Crystal record: SnZnO2 (P63mc)

This crystal was derived from SnZnS2 (P63mc; itself made from InSe by substitution) by replacing S by O.

Method
The geometry is from r2SCAN+rVV10 (our DFT code, 500 eV cutoff) under symmetry constraints. Single-point runs followed with G0W0@HSE06 (VASP). Values from rVV10 (our DFT code) follow a separate relaxation.

Computing times, on virtual CPUs of a shared AMD EPYC server
Method | k-points | One run
r2SCAN+rVV10 (our DFT code) | 10×10×2 | 49 s on 1 CPU
rVV10 (our DFT code) | 10×10×2 | 26 s on 1 CPU
SCAN+rVV10 (VASP) | 10×10×2 | not given
r2SCAN (our DFT code) | 10×10×2 | 25 s on 1 CPU
HSE06 (our DFT code) | 6×6×1 | 38 s on 1 CPU
G0W0@HSE06 (VASP) | 6×6×1 | not given
evGW@r2SCAN (VASP) | 6×6×1 | not given
One run is the wall time to compute the 8-atom cell from scratch, at fixed geometry with those k-points, plus any analysis of its bands, orbitals and charges, which differs between methods.

The G0W0@HSE06 gap is rough, as its basis and k-mesh aren't fully converged.

Properties
Band gap (eV): r2SCAN+rVV10 gives 0.72, G0W0@HSE06 gives 1.75, rVV10 gives 0.64
Formation energy (eV/atom): r2SCAN+rVV10 gives −1.271, rVV10 gives −1.280
Volume per atom (Å³): r2SCAN+rVV10 gives 15.13, rVV10 gives 15.88
Harmonic-mean electron mass (m_e): r2SCAN+rVV10 gives 0.442, rVV10 gives 0.189
Harmonic-mean hole mass (m_e): r2SCAN+rVV10 gives 0.80, rVV10 gives 0.76

In r2SCAN+rVV10 the gap is indirect; the valence edge is mainly O p and Zn d; the conduction edge is mainly Sn p. evGW@r2SCAN tends to overestimate gaps. The self-consistent evGW@r2SCAN in the program VASP gives a band gap of 1.92 eV.

Stability
At 0 K, r2SCAN+rVV10 finds no imaginary vibration at the zone centre, though rVV10 finds a vibration that is very soft or unstable.

Structure
data_SnZnO2
_symmetry_space_group_name_H-M 'P63mc'
_symmetry_Int_Tables_number 186
_cell_length_a 3.306
_cell_length_b 3.306
_cell_length_c 12.783
_cell_angle_alpha 90
_cell_angle_beta 90
_cell_angle_gamma 120
loop_
_atom_site_label
_atom_site_fract_x
_atom_site_fract_y
_atom_site_fract_z
O1 0.6667 0.3333 0.0693
O2 0.6667 0.3333 0.3823
Zn1 0.3333 0.6667 0.3976
Sn1 0.3333 0.6667 0.1508